Relaxed structures: Ti3Co2Cu

Films of Ti3Co2Cu with (110) faces were cut to different thicknesses. Each has the bulk's composition, and bare surfaces. The in-plane lattice was held at the bulk's, and all atoms relaxed.

Ti3Co2Cu (P4/mmm), spin-polarized, relaxed in PBEsol:
{"group": "P4/mmm", "cell": {"a": 2.952, "c": 8.99}, "sites": [["Co", "2h", 0.5, 0.5, 0.1611], ["Cu", "1d", 0.5, 0.5, 0.5], ["Ti", "1a", 0, 0, 0], ["Ti", "2g", 0, 0, 0.3222]]}

The (110) surface of Ti3Co2Cu (P4/mmm), 4.2 Å film, spin-polarized, relaxed in PBEsol:
12
Lattice="8.9889 0 0 0 4.175 0 0 0 15.0869" pbc="T T F"
Ti 0 2.088 6.447
Ti 2.809 2.088 6.464
Ti 6.18 2.088 6.464
Co 1.467 0 6.756
Cu 4.494 0 6.785
Co 7.521 0 6.756
Co 1.467 2.088 8.331
Cu 4.494 2.088 8.302
Co 7.521 2.088 8.331
Ti 0 0 8.64
Ti 2.809 0 8.623
Ti 6.18 0 8.623

The (110) surface of Ti3Co2Cu (P4/mmm), 6.3 Å film, spin-polarized, relaxed in PBEsol:
18
Lattice="8.9889 0 0 0 4.175 0 0 0 17.1738" pbc="T T F"
Ti 0 2.088 6.434
Ti 2.816 2.088 6.485
Ti 6.173 2.088 6.485
Co 1.476 0 6.727
Cu 4.494 0 6.664
Co 7.512 0 6.727
Ti 0 0 8.587
Ti 2.899 0 8.587
Ti 6.09 0 8.587
Co 1.434 2.088 8.587
Cu 4.494 2.088 8.587
Co 7.554 2.088 8.587
Co 1.476 0 10.447
Co 7.512 0 10.447
Cu 4.494 0 10.51
Ti 0 2.088 10.74
Ti 2.816 2.088 10.689
Ti 6.173 2.088 10.689

The (110) surface of Ti3Co2Cu (P4/mmm), 8.3 Å film, spin-polarized, relaxed in PBEsol:
24
Lattice="8.9889 0 0 0 4.175 0 0 0 19.2606" pbc="T T F"
Ti 2.804 2.088 6.441
Ti 6.185 2.088 6.441
Ti 0 2.088 6.451
Cu 4.494 0 6.65
Co 1.489 0 6.766
Co 7.5 0 6.766
Cu 4.494 2.088 8.349
Ti 0 0 8.598
Ti 2.937 0 8.61
Ti 6.052 0 8.61
Co 1.451 2.088 8.556
Co 7.538 2.088 8.556
Co 1.451 0 10.705
Co 7.538 0 10.705
Ti 0 2.088 10.663
Ti 2.937 2.088 10.651
Ti 6.052 2.088 10.651
Cu 4.494 0 10.912
Co 1.489 2.088 12.494
Co 7.5 2.088 12.494
Cu 4.494 2.088 12.611
Ti 0 0 12.81
Ti 2.804 0 12.82
Ti 6.185 0 12.82
